Relaxed structures: TaNbCN

In TaNbCN, every Nb atom was replaced by V or W. Each began in the structure of TaNbCN, and the atoms and the lattice relaxed within its symmetry.

TaWCN (R3m), held on the lattice of TaNbCN, relaxed in PBEsol (VASP):
{"group": "R3m", "cell": {"a": 3.127, "c": 15.356}, "sites": [["C", "3a", 0, 0, 0.5022], ["N", "3a", 0, 0, 0.005], ["Ta", "3a", 0, 0, 0.7561], ["W", "3a", 0, 0, 0.2367]]}
